Trigonal Bi3As3Te4Se2 from first principles

Bi3As3Te4Se2 was modelled from Bi3Sb3Te4Se2 (P3m1; itself made from BiTe by substitution) by replacing Sb by As.

Method
GPAW relaxed the cell in PBE+D3(BJ), with GPAW's PBE PAW data sets, plane waves to 550 eV, Gaussian smearing of 0.1 eV, D3(BJ) dispersion. That geometry also served for the hybrid HSE06 (VASP).

Computing times, on virtual CPUs of a shared server
Method | k-points | One run
PBE+D3(BJ) (GPAW) | 7×7×1 | 2.7 min on 2 CPUs
HSE06 (VASP) | 4×4×1 | not given
One run is the wall time to compute the 12-atom cell from scratch, at fixed geometry with those k-points, plus any analysis of its bands, orbitals and charges, which differs between methods.

The HSE06 k-mesh misses a band edge, which was reached by a step of 0.12 eV along the PBE+D3(BJ) bands. Spin-orbit coupling is left out of the properties listed below, though the crystal holds Bi and Te.

Properties
Method | Band gap (eV) | Formation energy (eV/atom) | Volume per atom (Å³)
PBE+D3(BJ) | 0.16 | −0.089 | 27.78
HSE06 | 0.30 | n/a | n/a

The PBE+D3(BJ) gap is so narrow that the bands may be crossed or inverted.

Structure
The crystal is trigonal (P3m1). Its primitive cell in POSCAR format:
Bi3As3Te4Se2
1.0
4.1426 0 0
-2.0713 3.5876 0
0 0 22.4298
Se As Te Bi
2 3 4 3
Direct
0 0 0.9223
0.3333 0.6667 0.6493
0 0 0.7067
0.3333 0.6667 0.8635
0.6667 0.3333 0.5619
0.6667 0.3333 0.0242
0.3333 0.6667 0.3817
0 0 0.2047
0.6667 0.3333 0.7864
0.6667 0.3333 0.2973
0.3333 0.6667 0.1064
0 0 0.4955